Relaxed structures: MgV2O6

One point defect at a time was put into MgV2O6: O vacancy (3-fold site); O vacancy (1-fold site); O vacancy (2-fold site). The perfect cell has 36 atoms. Its lattice was held, and the atoms relaxed.

MgV2O6 (Amm2), relaxed in PBEsol:
{"group": "Amm2", "cell": {"a": 5.126, "b": 5.425, "c": 9.632}, "sites": [["Mg", "2a", 0, 0, 0.4353], ["O", "2a", 0, 0, 0.2304], ["O", "2b", 0.5, 0, 0.7757], ["O", "8f", 0.2428, 0.2229, 0.9968], ["V", "2a", 0, 0, 0.0603], ["V", "2b", 0.5, 0, 0.9391]]}

A neutral O vacancy (3-fold site) in MgV2O6 (Amm2), 36-atom cell, spin-polarized, relaxed in PBEsol:
35
Lattice="-5.1256 5.4251 0 5.1256 5.4251 0 0 0 -9.6317" pbc="T T T"
O 3.788 6.601 -9.563
O -1.357 4.097 -9.515
O -1.363 6.525 -9.488
O -3.975 6.566 -9.438
V 2.461 5.346 -9.127
Mg -0.12 8.085 -9.131
V -2.677 5.307 -8.961
Mg -0.07 2.653 -8.946
O 2.468 5.252 -7.553
O -2.711 5.201 -7.382
O -0.073 8.43 -7.184
O 0.107 2.846 -6.987
V 0.096 8.349 -5.565
V 0.381 2.76 -5.373
O 1.443 6.906 -5.404
O -3.606 6.945 -4.906
O -1.091 9.603 -4.808
O 1.211 4.127 -4.661
O -0.951 7.124 -4.689
O -1.021 2.161 -4.458
O -3.659 3.913 -4.548
V 2.335 7.819 -4.254
V -2.342 8.329 -4.203
Mg -4.849 5.486 -4.111
Mg 0.434 5.839 -3.904
O 1.826 7.102 -2.885
O -2.389 8.286 -2.633
O 0.025 0.171 -2.21
O -0.306 5.265 -2.2
V -0.149 5.304 -0.556
V 5.054 5.423 -0.573
O 1.144 4.114 -0.05
O 3.786 4.172 -0.12
O 1.112 6.545 -0.013
O 1.159 9.579 -0.042

A neutral O vacancy (1-fold site) in MgV2O6 (Amm2), 36-atom cell, spin-polarized, relaxed in PBEsol:
{"group": "Cmm2", "cell": {"a": 10.251, "b": 10.85, "c": 9.632}, "sites": [["Mg", "4c", 0.25, 0.25, 0.9338], ["Mg", "4d", 0.2433, 0, 0.4341], ["O", "2a", 0, 0, 0.7639], ["O", "4c", 0.25, 0.25, 0.7292], ["O", "4d", 0.2372, 0, 0.2293], ["O", "4e", 0, 0.2654, 0.2746], ["O", "8f", 0.1263, 0.1128, 0.9877], ["O", "8f", 0.1271, 0.1424, 0.4918], ["O", "8f", 0.1298, 0.366, 0.4995], ["O", "8f", 0.1303, 0.3866, 0.0007], ["V", "2a", 0, 0, 0.9276], ["V", "2b", 0, 0.5, 0.0113], ["V", "4c", 0.25, 0.25, 0.5589], ["V", "4d", 0.2403, 0, 0.059], ["V", "4e", 0, 0.2586, 0.4383]]}

A neutral O vacancy (2-fold site) in MgV2O6 (Amm2), 36-atom cell, spin-polarized, relaxed in PBEsol:
{"group": "Cmm2", "cell": {"a": 10.251, "b": 10.85, "c": 9.632}, "sites": [["Mg", "2a", 0, 0, 0.4857], ["Mg", "2b", 0, 0.5, 0.433], ["Mg", "4e", 0, 0.2516, 0.9338], ["O", "2b", 0, 0.5, 0.2299], ["O", "4c", 0.25, 0.25, 0.2761], ["O", "4d", 0.2474, 0.5, 0.7734], ["O", "4e", 0, 0.2543, 0.73], ["O", "8f", 0.1208, 0.1399, 0.4977], ["O", "8f", 0.1216, 0.1123, 0.9939], ["O", "8f", 0.1218, 0.3866, 0.9956], ["O", "8f", 0.1227, 0.3645, 0.4956], ["V", "2a", 0, 0, 0.0409], ["V", "2b", 0, 0.5, 0.0601], ["V", "4c", 0.25, 0.25, 0.4399], ["V", "4d", 0.2442, 0.5, 0.9371], ["V", "4e", 0, 0.2567, 0.5599]]}
